Tetragonal Ag4CuAu3Sb4 from first principles

Ag4CuAu3Sb4 was modelled from AgCuSb (P4/nmm) by replacing 75% of the Cu by Au in an ordered pattern.

We optimised the atoms and lattice with plane-wave r2SCAN in our DFT code, keeping the symmetry. For comparison we relaxed it with PBEsol (our DFT code) and the machine-learned potential PET-MAD-S 1.6.

Computing times, on virtual CPUs of a shared AMD EPYC server
Method | k-points | One run
r2SCAN (our DFT code) | 5×5×5 | 94 s on 1 CPU
PBEsol (our DFT code) | 5×5×5 | 54 s on 1 CPU
TPSS (VASP) | 5×5×5 | not given
PET-MAD-S 1.6 | n/a | under 1 s on 1 CPU
One run is the wall time to compute the 12-atom cell from scratch, at fixed geometry with those k-points, plus any analysis of its bands, orbitals and charges, which differs between methods.

The density of states is a broadened average over interpolated bands, and can be 20% or more from the value at the Fermi level itself.

Property | r2SCAN | PBEsol | PET-MAD-S 1.6
Formation energy (eV/atom) | 0.054 | 0.027 | 0.091
Volume per atom (Å³) | 20.80 | 20.06 | 20.97
Bulk modulus (GPa) | n/a | 94 | 73
Density of states within 0.4 eV of E_F (states/eV per atom) | 0.31 | 0.31 | n/a
Shear modulus (GPa) | n/a | 16 | 13
Debye temperature from elasticity (K) | n/a | 152 | 136

It has no band gap in r2SCAN, and the states at the Fermi level are mainly Sb p.

At 0 K, r2SCAN finds no imaginary vibration at the zone centre, though PET-MAD-S 1.6 finds a vibration that is very soft or unstable. In r2SCAN it is unstable against its elements.

The crystal is tetragonal (I-42m). Its primitive cell in extended XYZ format, in Å:
12
Lattice="-4.3801 4.3801 0 -4.3801 -4.3801 0 4.3801 0 6.5059" pbc="T T T"
Au 0 0 0
Au -4.38 0 0
Au -2.19 -2.19 0
Cu -2.19 2.19 0
Ag -6.57 -0.08 1.854
Ag -2.19 0.08 1.854
Ag 0.08 2.19 4.652
Ag -0.08 -2.19 4.652
Sb 2.19 0.066 4.659
Sb -2.19 -0.066 4.659
Sb -4.446 -2.19 1.847
Sb -4.314 2.19 1.847